Computed properties of Pb2Ge2SSe7 (Cm)

Pb2Ge2SSe7 was derived from Sn2Ge2SSe7 (Cm; itself made from SnSe2 by substitution) by replacing Sn by Pb.

How was it computed?
We optimised the atoms and lattice with plane-wave rev-vdW-DF2 in VASP, keeping the symmetry. We then ran r2SCAN+rVV10 (VASP) on the result.

Computing times, on virtual CPUs of a shared server
Method | k-points | One run
rev-vdW-DF2 (VASP) | 8×5×8 | 3.9 min on 16 CPUs
r2SCAN+rVV10 (VASP) | 8×5×8 | 6.2 min on 6 CPUs
One run is the wall time to compute the 12-atom cell from scratch, at fixed geometry with those k-points, plus any analysis of its bands, orbitals and charges, which differs between methods.

An atom moved by 0.9 Å as the cell relaxed, so its bonds may not be those that it was built with. The cell's proportions changed by 96% as it relaxed. A machine-learned potential finds that this structure, once disturbed, distorts and gains at least 24 meV per atom. The density of states is a broadened average over interpolated bands, and can be 20% or more from the value at the Fermi level itself. The formation energy's elemental references include the S8 molecule.

Where are the atoms?
data_Pb2Ge2SSe7
_symmetry_space_group_name_H-M 'Cm'
_symmetry_Int_Tables_number 8
_cell_length_a 18.023
_cell_length_b 3.766
_cell_length_c 9.027
_cell_angle_alpha 90
_cell_angle_beta 104.09
_cell_angle_gamma 90
loop_
_atom_site_label
_atom_site_fract_x
_atom_site_fract_y
_atom_site_fract_z
S1 0.334 0 0.9662
Ge1 0.4953 0 0.4359
Ge2 0.759 0 0.8211
Se1 0.6569 0 0.9788
Se2 0.0633 0 0.6459
Se3 0.1952 0 0.5991
Se4 0.5887 0 0.2543
Se5 0.4321 0 0.6718
Se6 0.828 0 0.5996
Se7 0.907 0 0.2859
Pb1 0.9932 0 0.0527
Pb2 0.2474 0 0.1888

What does the calculation predict?
Method | Formation energy (eV/atom) | Volume per atom (Å³) | Density of states within 0.4 eV of E_F (states/eV per atom)
rev-vdW-DF2 | −0.190 | 24.76 | 0.34
r2SCAN+rVV10 | n/a | n/a | 0.30

It has no band gap in rev-vdW-DF2, and the states at the Fermi level are mainly Se p.